Relaxed structures: BaCd2P2

In BaCd2P2, a fraction x of the Ba atoms was replaced by Sr. Every composition used one cell of 10 atoms with 2 of these sites, and the atoms and the lattice relaxed.

BaCd2P2 (C2/m), relaxed in PBEsol (our DFT code):
{"group": "C2/m", "cell": {"a": 7.564, "b": 4.369, "c": 7.467, "beta": 90.01}, "sites": [["Ba", "2a", 0, 0, 0], ["Cd", "4i", 0.1667, 0.5, 0.6313], ["P", "4i", 0.1667, 0.5, 0.2652]]}

BaCd2P2 (C2/m), relaxed in r2SCAN (our DFT code):
{"group": "C2/m", "cell": {"a": 7.66, "b": 4.424, "c": 7.599, "beta": 90.01}, "sites": [["Ba", "2a", 0, 0, 0], ["Cd", "4i", 0.1667, 0.5, 0.6308], ["P", "4i", 0.1667, 0.5, 0.2675]]}

BaCd2P2 (C2/m), relaxed in PBEsol+D3 (SIESTA):
{"group": "C2/m", "cell": {"a": 7.518, "b": 4.342, "c": 7.409, "beta": 90.0}, "sites": [["Ba", "2a", 0, 0, 0], ["Cd", "4i", 0.1667, 0.5, 0.3692], ["P", "4i", 0.1666, 0.5, 0.7368]]}

BaSrCd4P4 (C2/m), relaxed in PBEsol+D3 (SIESTA):
{"group": "C2/m", "cell": {"a": 16.341, "b": 4.318, "c": 7.468, "beta": 117.18}, "sites": [["Ba", "2d", 0, 0.5, 0.5], ["Cd", "4i", 0.1834, 0, 0.5175], ["Cd", "4i", 0.1843, 0.5, 0.0165], ["P", "4i", 0.1284, 0, 0.7991], ["P", "4i", 0.1285, 0.5, 0.2913], ["Sr", "2a", 0, 0, 0]]}

SrCd2P2 (C2/m), relaxed in r2SCAN (our DFT code):
{"group": "C2/m", "cell": {"a": 7.543, "b": 4.356, "c": 7.301, "beta": 90.0}, "sites": [["Cd", "4i", 0.1667, 0.5, 0.635], ["P", "4i", 0.1667, 0.5, 0.2545], ["Sr", "2a", 0, 0, 0]]}

SrCd2P2 (C2/m), relaxed in PBEsol+D3 (SIESTA):
{"group": "C2/m", "cell": {"a": 7.423, "b": 4.288, "c": 7.102, "beta": 90.01}, "sites": [["Cd", "4i", 0.1667, 0.5, 0.6345], ["P", "4i", 0.1667, 0.5, 0.2496], ["Sr", "2a", 0, 0, 0]]}
